Relaxed structures: Cs3RbK2Bi2

Superlattices of Cs3RbK2Bi2 and Cs3RbK2As2 were built with (0001) interfaces. Each has n planes of Bi and then n of As, and n was varied. Each stands free: its atoms and lattice relaxed, so the two kinds of layer share one in-plane lattice. The two pure crystals are given unstrained, in the same structure.

Cs3RbK2BiAs (P3m1), 1 + 1 superlattice, relaxed in PBEsol (VASP):
{"group": "P3m1", "cell": {"a": 6.089, "c": 11.519}, "sites": [["As", "1b", "1/3", "2/3", 0.6703], ["Bi", "1a", 0, 0, 0.1645], ["Cs", "1a", 0, 0, 0.51], ["Cs", "1b", "1/3", "2/3", 0.3409], ["Cs", "1b", "1/3", "2/3", 0.9927], ["K", "1c", "2/3", "1/3", 0.1621], ["K", "1c", "2/3", "1/3", 0.6738], ["Rb", "1a", 0, 0, 0.831]]}

Cs3RbK2BiAs (P3m1), 1 + 1 superlattice, relaxed in r2SCAN (VASP):
{"group": "P3m1", "cell": {"a": 6.161, "c": 11.731}, "sites": [["As", "1b", "1/3", "2/3", 0.6714], ["Bi", "1a", 0, 0, 0.1641], ["Cs", "1a", 0, 0, 0.5112], ["Cs", "1b", "1/3", "2/3", 0.3405], ["Cs", "1b", "1/3", "2/3", 0.9928], ["K", "1c", "2/3", "1/3", 0.1612], ["K", "1c", "2/3", "1/3", 0.674], ["Rb", "1a", 0, 0, 0.8301]]}

Cs3RbK2BiAs (P3m1), 2 + 2 superlattice, relaxed in HSE06 (VASP):
{"group": "P3m1", "cell": {"a": 6.181, "c": 23.526}, "sites": [["As", "1a", 0, 0, 0.5768], ["As", "1b", "1/3", "2/3", 0.34], ["Bi", "1a", 0, 0, 0.0871], ["Bi", "1b", "1/3", "2/3", 0.831], ["Cs", "1a", 0, 0, 0.2616], ["Cs", "1a", 0, 0, 0.7424], ["Cs", "1b", "1/3", "2/3", 0.003], ["Cs", "1b", "1/3", "2/3", 0.1757], ["Cs", "1b", "1/3", "2/3", 0.4963], ["Cs", "1b", "1/3", "2/3", 0.6574], ["K", "1c", "2/3", "1/3", 0.0859], ["K", "1c", "2/3", "1/3", 0.3416], ["K", "1c", "2/3", "1/3", 0.5761], ["K", "1c", "2/3", "1/3", 0.8334], ["Rb", "1a", 0, 0, 0.4225], ["Rb", "1a", 0, 0, 0.9145]]}

Cs3RbK2BiAs (P3m1), 2 + 2 superlattice, relaxed in PBEsol (VASP):
{"group": "P3m1", "cell": {"a": 6.087, "c": 23.053}, "sites": [["As", "1a", 0, 0, 0.5772], ["As", "1b", "1/3", "2/3", 0.3395], ["Bi", "1a", 0, 0, 0.0872], ["Bi", "1b", "1/3", "2/3", 0.831], ["Cs", "1a", 0, 0, 0.2609], ["Cs", "1a", 0, 0, 0.7418], ["Cs", "1b", "1/3", "2/3", 0.0031], ["Cs", "1b", "1/3", "2/3", 0.176], ["Cs", "1b", "1/3", "2/3", 0.4967], ["Cs", "1b", "1/3", "2/3", 0.6582], ["K", "1c", "2/3", "1/3", 0.0862], ["K", "1c", "2/3", "1/3", 0.341], ["K", "1c", "2/3", "1/3", 0.5765], ["K", "1c", "2/3", "1/3", 0.8327], ["Rb", "1a", 0, 0, 0.4225], ["Rb", "1a", 0, 0, 0.915]]}

Cs3RbK2BiAs (P3m1), 2 + 2 superlattice, relaxed in r2SCAN (VASP):
{"group": "P3m1", "cell": {"a": 6.157, "c": 23.493}, "sites": [["As", "1a", 0, 0, 0.5767], ["As", "1b", "1/3", "2/3", 0.3403], ["Bi", "1a", 0, 0, 0.0872], ["Bi", "1b", "1/3", "2/3", 0.8314], ["Cs", "1a", 0, 0, 0.2616], ["Cs", "1a", 0, 0, 0.7422], ["Cs", "1b", "1/3", "2/3", 0.0032], ["Cs", "1b", "1/3", "2/3", 0.1759], ["Cs", "1b", "1/3", "2/3", 0.4969], ["Cs", "1b", "1/3", "2/3", 0.6576], ["K", "1c", "2/3", "1/3", 0.0855], ["K", "1c", "2/3", "1/3", 0.3411], ["K", "1c", "2/3", "1/3", 0.5759], ["K", "1c", "2/3", "1/3", 0.833], ["Rb", "1a", 0, 0, 0.4221], ["Rb", "1a", 0, 0, 0.9147]]}
